Relaxed structures: SiC

The amount of Br in SiC was varied, by putting it in place of one C atom (site 1 of 7) in cells of 56 and 14 atoms. In each cell the atoms and the lattice relaxed.

Br substituting for C (site 1 of 7) in SiC (R3m), 3.57% Br, relaxed in r2SCAN:
{"group": "R3m", "cell": {"a": 6.211, "c": 53.469}, "sites": [["Br", "3a", 0, 0, 0.965], ["C", "3a", 0, 0, 0.1545], ["C", "3a", 0, 0, 0.3455], ["C", "3a", 0, 0, 0.4409], ["C", "3a", 0, 0, 0.5826], ["C", "3a", 0, 0, 0.7274], ["C", "3a", 0, 0, 0.8683], ["C", "9b", 0.0076, 0.5038, 0.3467], ["C", "9b", 0.1668, 0.3335, 0.9148], ["C", "9b", 0.1669, 0.3337, 0.4877], ["C", "9b", 0.1669, 0.3339, 0.7741], ["C", "9b", 0.1672, 0.3343, 0.2013], ["C", "9b", 0.1677, 0.3353, 0.0602], ["C", "9b", 0.1717, 0.3435, 0.2984], ["Si", "3a", 0, 0, 0.0101], ["Si", "3a", 0, 0, 0.1897], ["Si", "3a", 0, 0, 0.3817], ["Si", "3a", 0, 0, 0.4763], ["Si", "3a", 0, 0, 0.6186], ["Si", "3a", 0, 0, 0.7628], ["Si", "3a", 0, 0, 0.9036], ["Si", "9b", 0.0015, 0.5008, 0.3825], ["Si", "9b", 0.1668, 0.3335, 0.8095], ["Si", "9b", 0.1671, 0.3341, 0.5229], ["Si", "9b", 0.1671, 0.3342, 0.334], ["Si", "9b", 0.1671, 0.3343, 0.0958], ["Si", "9b", 0.168, 0.336, 0.2362], ["Si", "9b", 0.2093, 0.4186, 0.9485]]}

Br substituting for C (site 1 of 7) in SiC (R3m), 3.57% Br, relaxed in PBEsol:
{"group": "R3m", "cell": {"a": 6.21, "c": 53.445}, "sites": [["Br", "3a", 0, 0, 0.5348], ["C", "3a", 0, 0, 0.0591], ["C", "3a", 0, 0, 0.1545], ["C", "3a", 0, 0, 0.3455], ["C", "3a", 0, 0, 0.6318], ["C", "3a", 0, 0, 0.7725], ["C", "3a", 0, 0, 0.9174], ["C", "9b", 0.0004, 0.5002, 0.3456], ["C", "9b", 0.0007, 0.5003, 0.0592], ["C", "9b", 0.001, 0.5005, 0.6321], ["C", "9b", 0.0018, 0.5009, 0.7732], ["C", "9b", 0.01, 0.505, 0.5349], ["C", "9b", 0.1667, 0.3335, 0.2519], ["C", "9b", 0.1706, 0.3412, 0.4866], ["Si", "3a", 0, 0, 0.0237], ["Si", "3a", 0, 0, 0.1184], ["Si", "3a", 0, 0, 0.3103], ["Si", "3a", 0, 0, 0.4899], ["Si", "3a", 0, 0, 0.5965], ["Si", "3a", 0, 0, 0.7371], ["Si", "3a", 0, 0, 0.8814], ["Si", "9b", 0.0002, 0.5001, 0.0238], ["Si", "9b", 0.0006, 0.5003, 0.4994], ["Si", "9b", 0.0008, 0.5004, 0.3104], ["Si", "9b", 0.0009, 0.5005, 0.7375], ["Si", "9b", 0.0028, 0.5014, 0.5971], ["Si", "9b", 0.084, 0.542, 0.8849], ["Si", "9b", 0.1677, 0.3354, 0.4508]]}

Br substituting for C (site 1 of 7) in SiC (R3m), 14.3% Br, relaxed in r2SCAN:
14
Lattice="-3.0976 0 0 1.5488 -2.6826 0 1.5488 0.8942 20.7288" pbc="T T T"
Si 0 0 1.203
C -1.549 -0.894 1.81
Si -1.549 -0.894 3.711
C 0 -1.788 4.324
Si 0 -1.788 6.227
C -1.549 -0.894 6.846
Si -1.549 -0.894 8.744
C 0 0 9.358
Si 0 0 11.257
C 0 -1.788 11.871
Si 0 -1.788 13.77
C 1.549 -0.894 14.384
Si 1.549 -0.894 16.284
Br 0 -1.788 19.736

Br substituting for C (site 1 of 7) in SiC (R3m), 14.3% Br, relaxed in PBEsol:
14
Lattice="-3.0926 0 0 1.5463 -2.6783 0 1.5463 0.8928 20.4379" pbc="T T T"
Si 0 0 1.096
C -1.546 -0.893 1.702
Si -1.546 -0.893 3.604
C 0 -1.786 4.215
Si 0 -1.786 6.119
C -1.546 -0.893 6.737
Si -1.546 -0.893 8.636
C 0 0 9.249
Si 0 0 11.148
C 0 -1.786 11.762
Si 0 -1.786 13.661
C 1.546 -0.893 14.276
Si 1.546 -0.893 16.175
Br 0 -1.786 19.327
